Relaxed structures: Mg5S3Te2

Films of Mg5S3Te2 with (100) faces were cut to different thicknesses. Each has the bulk's composition, and bare surfaces. Indices refer to the conventional cell of the ordered crystal (I-4m2). The in-plane lattice was held at the bulk's, and all atoms relaxed.

The (100) surface of Mg5S3Te2 (I-4m2), 4.3 Å film, relaxed in PBE (VASP):
20
Lattice="4.2955 0 0 0 29.3551 0 0 0 15.1476" pbc="T T F"
Te 0 14.826 5.432
Te 0 28.508 5.657
Mg 0 17.46 6.036
S 2.148 18.235 6.801
Mg 2.148 27.322 6.888
Mg 2.148 15.173 7.141
S 0 10.402 7.382
Mg 2.148 20.585 7.406
Mg 2.148 9.346 7.488
S 2.148 6.935 7.575
S 0 21.612 7.572
Mg 0 5.907 7.741
Mg 0 24.023 7.66
S 2.148 25.08 7.766
Mg 0 0.495 8.006
S 0 3.558 8.347
Mg 0 12.645 8.26
Mg 2.148 2.783 9.112
Te 2.148 13.831 9.491
Te 2.148 0.149 9.716

The (100) surface of Mg5S3Te2 (I-4m2), 6.4 Å film, relaxed in PBE (VASP):
30
Lattice="4.2955 0 0 0 29.3551 0 0 0 17.2952" pbc="T T F"
Te 0 16.543 6.145
Te 0 27.619 6.191
S 0 4.627 6.514
S 0 21.902 6.529
S 0 9.883 6.561
Mg 2.148 3.565 6.818
Mg 2.148 15.047 6.794
Mg 2.148 8.83 6.896
Mg 2.148 20.864 6.883
Mg 2.148 26.147 6.896
Te 2.148 1.469 8.648
Mg 0 5.855 8.648
S 2.148 7.136 8.648
Mg 0 11.172 8.648
Te 2.148 12.983 8.648
Mg 0 17.879 8.648
S 2.148 19.181 8.648
Mg 0 23.144 8.648
S 2.148 24.454 8.648
Mg 0 29.016 8.648
Mg 2.148 8.83 10.399
Mg 2.148 20.864 10.413
Mg 2.148 26.147 10.4
Mg 2.148 3.565 10.477
Mg 2.148 15.047 10.501
S 0 9.883 10.735
S 0 4.627 10.781
S 0 21.902 10.767
Te 0 16.543 11.15
Te 0 27.619 11.105

The (100) surface of Mg5S3Te2 (I-4m2), 8.6 Å film, relaxed in PBE (VASP):
40
Lattice="4.2955 0 0 0 29.3551 0 0 0 19.4427" pbc="T T F"
Te 0 27.339 5.992
S 0 4.744 6.218
Te 0 16.655 6.348
S 0 9.996 6.457
Mg 2.148 3.707 6.573
S 0 21.794 6.81
Mg 2.148 8.973 6.852
Mg 2.148 15.215 7.149
Mg 2.148 26.115 7.103
Mg 2.148 20.803 7.278
Mg 0 29.126 8.107
Te 2.148 1.535 8.296
Mg 0 5.949 8.331
S 2.148 7.21 8.512
Mg 0 11.279 8.509
Te 2.148 13.029 8.834
Mg 0 17.912 8.84
Mg 0 23.186 8.793
S 2.148 24.488 8.9
S 2.148 19.175 9.08
S 0 4.497 10.363
S 0 9.811 10.543
Mg 2.148 3.234 10.603
Mg 2.148 8.508 10.649
Te 0 27.707 10.609
S 0 21.887 10.931
Mg 2.148 25.956 10.934
Te 0 16.213 11.146
Mg 2.148 20.627 11.111
Mg 2.148 14.448 11.336
Mg 0 6.125 12.165
Mg 0 0.537 12.294
Mg 0 11.438 12.339
S 2.148 7.116 12.633
Mg 0 23.651 12.591
Mg 0 18.384 12.87
S 2.148 24.674 12.986
Te 2.148 1.977 13.094
S 2.148 19.422 13.224
Te 2.148 12.662 13.451
